Computed properties of NaCdBi (F-43m)

NaCdBi was modelled from NaCdAs (F-43m) by replacing As by Bi.

r2SCAN: meta-GGA DFT (VASP), gave the structure
PBEsol: plane-wave DFT (Quantum ESPRESSO), relaxed for itself
MACE-MPA-0: machine-learned potential, relaxed for itself

Computing times, on virtual CPUs of a shared Intel Xeon server
Method | k-points | One run
r2SCAN (VASP) | 7×7×7 | not given
r2SCAN (GPAW) | 7×7×7 | 48 s on 2 CPUs
PBEsol (Quantum ESPRESSO) | 7×7×7 | not given
r2SCAN+D3(BJ) (GPAW) | 7×7×7 | 63 s on 2 CPUs
SCAN+rVV10 (VASP) | 7×7×7 | not given
HSE06 (VASP) | 4×4×4 | not given
LC-ωPBE (VASP) | 4×4×4 | not given
MACE-MPA-0 | n/a | under 1 s on 1 CPU
One run is the wall time to compute the 3-atom cell from scratch, at fixed geometry with those k-points, plus any analysis of its bands, orbitals and charges, which differs between methods.

data_NaCdBi
_symmetry_space_group_name_H-M 'F-43m'
_symmetry_Int_Tables_number 216
_cell_length_a 7.096
_cell_length_b 7.096
_cell_length_c 7.096
_cell_angle_alpha 90
_cell_angle_beta 90
_cell_angle_gamma 90
loop_
_atom_site_label
_atom_site_fract_x
_atom_site_fract_y
_atom_site_fract_z
Na1 0 0 0
Bi1 0.25 0.25 0.25
Cd1 0 0 0.5

Formation energy (eV/atom): r2SCAN gives −0.315, PBEsol gives −0.196, MACE-MPA-0 gives −0.218
Volume per atom (Å³): r2SCAN gives 29.78, PBEsol gives 29.33, MACE-MPA-0 gives 30.99
Bulk modulus (GPa): PBEsol gives 32, MACE-MPA-0 gives 26
Shear modulus (GPa): PBEsol gives 14, MACE-MPA-0 gives 10
Debye temperature from elasticity (K): PBEsol gives 161, MACE-MPA-0 gives 136

It has no band gap in r2SCAN. LC-ωPBE typically makes a semiconductor's gap 4.5 eV too wide. The hybrid LC-ωPBE in the program VASP disagrees on the band gap, giving 2.96 eV.

A sample of this composition has been made, with a cell that fits Pnma (Shilov et al., 2020).

At 0 K, MACE-MPA-0 finds no imaginary vibration in a supercell of 24 atoms.